Relaxed structures: BaSc2As2

In BaSc2As2, every Sc atom was replaced by Zr, Lu or Hf. Each began in the structure of BaSc2As2, and the atoms and the lattice relaxed within its symmetry.

BaSc2As2 (I4/mmm), relaxed in optB86b-vdW (VASP):
{"group": "I4/mmm", "cell": {"a": 4.405, "c": 13.512}, "sites": [["As", "4e", 0, 0, 0.3677], ["Ba", "2a", 0, 0, 0], ["Sc", "4d", 0, 0.5, 0.25]]}

BaSc2As2 (I4/mmm), relaxed in r2SCAN+SOC (our DFT code):
{"group": "I4/mmm", "cell": {"a": 4.436, "c": 13.765}, "sites": [["As", "4e", 0, 0, 0.3636], ["Ba", "2a", 0, 0, 0], ["Sc", "4d", 0, 0.5, 0.25]]}

BaSc2As2 (I4/mmm), relaxed in OFR2 (VASP):
{"group": "I4/mmm", "cell": {"a": 4.401, "c": 13.512}, "sites": [["As", "4e", 0, 0, 0.3661], ["Ba", "2a", 0, 0, 0], ["Sc", "4d", 0, 0.5, 0.25]]}

BaSc2As2 (I4/mmm), relaxed in HSE06 (our DFT code):
{"group": "I4/mmm", "cell": {"a": 4.435, "c": 13.734}, "sites": [["As", "4e", 0, 0, 0.3638], ["Ba", "2a", 0, 0, 0], ["Sc", "4d", 0, 0.5, 0.25]]}

BaSc2As2 (I4/mmm), relaxed in LDA (SIESTA):
{"group": "I4/mmm", "cell": {"a": 4.356, "c": 13.241}, "sites": [["As", "4e", 0, 0, 0.368], ["Ba", "2a", 0, 0, 0], ["Sc", "4d", 0, 0.5, 0.25]]}

BaZr2As2 (I4/mmm), relaxed in PBEsol (our DFT code):
{"group": "I4/mmm", "cell": {"a": 4.322, "c": 13.551}, "sites": [["As", "4e", 0, 0, 0.3732], ["Ba", "2a", 0, 0, 0], ["Zr", "4d", 0, 0.5, 0.25]]}

BaZr2As2 (I4/mmm), relaxed in r2SCAN+SOC (our DFT code):
{"group": "I4/mmm", "cell": {"a": 4.384, "c": 13.945}, "sites": [["As", "4e", 0, 0, 0.3681], ["Ba", "2a", 0, 0, 0], ["Zr", "4d", 0, 0.5, 0.25]]}

BaZr2As2 (I4/mmm), relaxed in OFR2 (VASP):
{"group": "I4/mmm", "cell": {"a": 4.339, "c": 13.718}, "sites": [["As", "4e", 0, 0, 0.3714], ["Ba", "2a", 0, 0, 0], ["Zr", "4d", 0, 0.5, 0.25]]}

BaZr2As2 (I4/mmm), relaxed in HSE06 (our DFT code):
{"group": "I4/mmm", "cell": {"a": 4.383, "c": 13.838}, "sites": [["As", "4e", 0, 0, 0.3676], ["Ba", "2a", 0, 0, 0], ["Zr", "4d", 0, 0.5, 0.25]]}

BaLu2As2 (I4/mmm), relaxed in PBEsol (our DFT code):
{"group": "I4/mmm", "cell": {"a": 4.519, "c": 13.559}, "sites": [["As", "4e", 0, 0, 0.3719], ["Ba", "2a", 0, 0, 0], ["Lu", "4d", 0, 0.5, 0.25]]}

BaLu2As2 (I4/mmm), relaxed in r2SCAN+SOC (our DFT code):
{"group": "I4/mmm", "cell": {"a": 4.562, "c": 13.985}, "sites": [["As", "4e", 0, 0, 0.3675], ["Ba", "2a", 0, 0, 0], ["Lu", "4d", 0, 0.5, 0.25]]}

BaLu2As2 (I4/mmm), relaxed in OFR2 (VASP):
{"group": "I4/mmm", "cell": {"a": 4.53, "c": 13.717}, "sites": [["As", "4e", 0, 0, 0.37], ["Ba", "2a", 0, 0, 0], ["Lu", "4d", 0, 0.5, 0.25]]}

BaLu2As2 (I4/mmm), relaxed in HSE06 (our DFT code):
{"group": "I4/mmm", "cell": {"a": 4.593, "c": 13.994}, "sites": [["As", "4e", 0, 0, 0.3681], ["Ba", "2a", 0, 0, 0], ["Lu", "4d", 0, 0.5, 0.25]]}

BaHf2As2 (I4/mmm), relaxed in PBEsol (our DFT code):
{"group": "I4/mmm", "cell": {"a": 4.264, "c": 13.619}, "sites": [["As", "4e", 0, 0, 0.3724], ["Ba", "2a", 0, 0, 0], ["Hf", "4d", 0, 0.5, 0.25]]}

BaHf2As2 (I4/mmm), relaxed in optB86b-vdW (VASP):
{"group": "I4/mmm", "cell": {"a": 4.282, "c": 13.76}, "sites": [["As", "4e", 0, 0, 0.3728], ["Ba", "2a", 0, 0, 0], ["Hf", "4d", 0, 0.5, 0.25]]}

BaHf2As2 (I4/mmm), relaxed in r2SCAN+SOC (our DFT code):
{"group": "I4/mmm", "cell": {"a": 4.316, "c": 13.951}, "sites": [["As", "4e", 0, 0, 0.3675], ["Ba", "2a", 0, 0, 0], ["Hf", "4d", 0, 0.5, 0.25]]}

BaHf2As2 (I4/mmm), relaxed in OFR2 (VASP):
{"group": "I4/mmm", "cell": {"a": 4.274, "c": 13.737}, "sites": [["As", "4e", 0, 0, 0.3706], ["Ba", "2a", 0, 0, 0], ["Hf", "4d", 0, 0.5, 0.25]]}

BaHf2As2 (I4/mmm), relaxed in HSE06 (our DFT code):
{"group": "I4/mmm", "cell": {"a": 4.328, "c": 13.875}, "sites": [["As", "4e", 0, 0, 0.3678], ["Ba", "2a", 0, 0, 0], ["Hf", "4d", 0, 0.5, 0.25]]}

BaHf2As2 (I4/mmm), relaxed in LDA (SIESTA):
{"group": "I4/mmm", "cell": {"a": 4.22, "c": 13.579}, "sites": [["As", "4e", 0, 0, 0.3733], ["Ba", "2a", 0, 0, 0], ["Hf", "4d", 0, 0.5, 0.25]]}

BaLu2As2 (I4/mmm), held on the lattice of BaSc2As2, relaxed in r2SCAN (our DFT code):
{"group": "I4/mmm", "cell": {"a": 4.436, "c": 13.769}, "sites": [["As", "4e", 0, 0, 0.3728], ["Ba", "2a", 0, 0, 0], ["Lu", "4d", 0, 0.5, 0.25]]}

BaLu2As2 (I4/mmm), held on the lattice of BaSc2As2, relaxed in PBEsol (our DFT code):
{"group": "I4/mmm", "cell": {"a": 4.388, "c": 13.359}, "sites": [["As", "4e", 0, 0, 0.3775], ["Ba", "2a", 0, 0, 0], ["Lu", "4d", 0, 0.5, 0.25]]}

BaLu2As2 (I4/mmm), held on the lattice of BaSc2As2, relaxed in r2SCAN+SOC (our DFT code):
{"group": "I4/mmm", "cell": {"a": 4.436, "c": 13.763}, "sites": [["As", "4e", 0, 0, 0.3726], ["Ba", "2a", 0, 0, 0], ["Lu", "4d", 0, 0.5, 0.25]]}

BaLu2As2 (I4/mmm), held on the lattice of BaSc2As2, relaxed in OFR2 (VASP):
{"group": "I4/mmm", "cell": {"a": 4.401, "c": 13.515}, "sites": [["As", "4e", 0, 0, 0.3753], ["Ba", "2a", 0, 0, 0], ["Lu", "4d", 0, 0.5, 0.25]]}

BaLu2As2 (I4/mmm), held on the lattice of BaSc2As2, relaxed in HSE06 (our DFT code):
{"group": "I4/mmm", "cell": {"a": 4.434, "c": 13.734}, "sites": [["As", "4e", 0, 0, 0.3743], ["Ba", "2a", 0, 0, 0], ["Lu", "4d", 0, 0.5, 0.25]]}
